Relaxed structures: Ga2AsSb

Biaxial strain was applied to Ga2AsSb in the (001) plane. Positive strain is tensile. The atoms and the rest of the lattice relaxed, so that the only stress is the imposed one.

Ga2AsSb (P-4m2), relaxed in PBEsol (GPAW):
{"group": "P-4m2", "cell": {"a": 4.178, "c": 5.901}, "sites": [["As", "1a", 0, 0, 0], ["Ga", "2g", 0, 0.5, 0.2336], ["Sb", "1c", 0.5, 0.5, 0.5]]}

Ga2AsSb (P-4m2), relaxed in PBE+D3(BJ) (CP2K):
{"group": "P-4m2", "cell": {"a": 4.193, "c": 5.934}, "sites": [["As", "1a", 0, 0, 0], ["Ga", "2g", 0, 0.5, 0.2335], ["Sb", "1c", 0.5, 0.5, 0.5]]}

Ga2AsSb (P-4m2), +1% biaxial strain in the (001) plane, relaxed in PBEsol (GPAW):
{"group": "P-4m2", "cell": {"a": 4.219, "c": 5.842}, "sites": [["As", "1a", 0, 0, 0], ["Ga", "2g", 0, 0.5, 0.2336], ["Sb", "1c", 0.5, 0.5, 0.5]]}

Ga2AsSb (P-4m2), +1% biaxial strain in the (001) plane, relaxed in PBE+D3(BJ) (CP2K):
{"group": "P-4m2", "cell": {"a": 4.235, "c": 5.877}, "sites": [["As", "1a", 0, 0, 0], ["Ga", "2g", 0, 0.5, 0.2335], ["Sb", "1c", 0.5, 0.5, 0.5]]}

Ga2AsSb (P-4m2), +2% biaxial strain in the (001) plane, relaxed in PBEsol (GPAW):
{"group": "P-4m2", "cell": {"a": 4.261, "c": 5.785}, "sites": [["As", "1a", 0, 0, 0], ["Ga", "2g", 0, 0.5, 0.2336], ["Sb", "1c", 0.5, 0.5, 0.5]]}

Ga2AsSb (P-4m2), +2% biaxial strain in the (001) plane, relaxed in PBE+D3(BJ) (CP2K):
{"group": "P-4m2", "cell": {"a": 4.277, "c": 5.814}, "sites": [["As", "1a", 0, 0, 0], ["Ga", "2g", 0, 0.5, 0.2315], ["Sb", "1c", 0.5, 0.5, 0.5]]}

Ga2AsSb (P-4m2), +3% biaxial strain in the (001) plane, relaxed in PBEsol (GPAW):
{"group": "P-4m2", "cell": {"a": 4.303, "c": 5.728}, "sites": [["As", "1a", 0, 0, 0], ["Ga", "2g", 0, 0.5, 0.2336], ["Sb", "1c", 0.5, 0.5, 0.5]]}

Ga2AsSb (P-4m2), +3% biaxial strain in the (001) plane, relaxed in r2SCAN (VASP):
{"group": "P-4m2", "cell": {"a": 4.302, "c": 5.749}, "sites": [["As", "1a", 0, 0, 0], ["Ga", "2g", 0, 0.5, 0.2328], ["Sb", "1c", 0.5, 0.5, 0.5]]}

Ga2AsSb (P-4m2), +3% biaxial strain in the (001) plane, relaxed in PBE+D3(BJ) (CP2K):
{"group": "P-4m2", "cell": {"a": 4.318, "c": 5.758}, "sites": [["As", "1a", 0, 0, 0], ["Ga", "2g", 0, 0.5, 0.2315], ["Sb", "1c", 0.5, 0.5, 0.5]]}

Ga2AsSb (P-4m2), +3% biaxial strain in the (001) plane, other dimensions held, relaxed in PBEsol (GPAW):
{"group": "P-4m2", "cell": {"a": 4.303, "c": 5.901}, "sites": [["As", "1a", 0, 0, 0], ["Ga", "2g", 0, 0.5, 0.2341], ["Sb", "1c", 0.5, 0.5, 0.5]]}

Ga2AsSb (P-4m2), +3% biaxial strain in the (001) plane, other dimensions held, relaxed in PBE+D3(BJ) (CP2K):
{"group": "P-4m2", "cell": {"a": 4.318, "c": 5.934}, "sites": [["As", "1a", 0, 0, 0], ["Ga", "2g", 0, 0.5, 0.2339], ["Sb", "1c", 0.5, 0.5, 0.5]]}
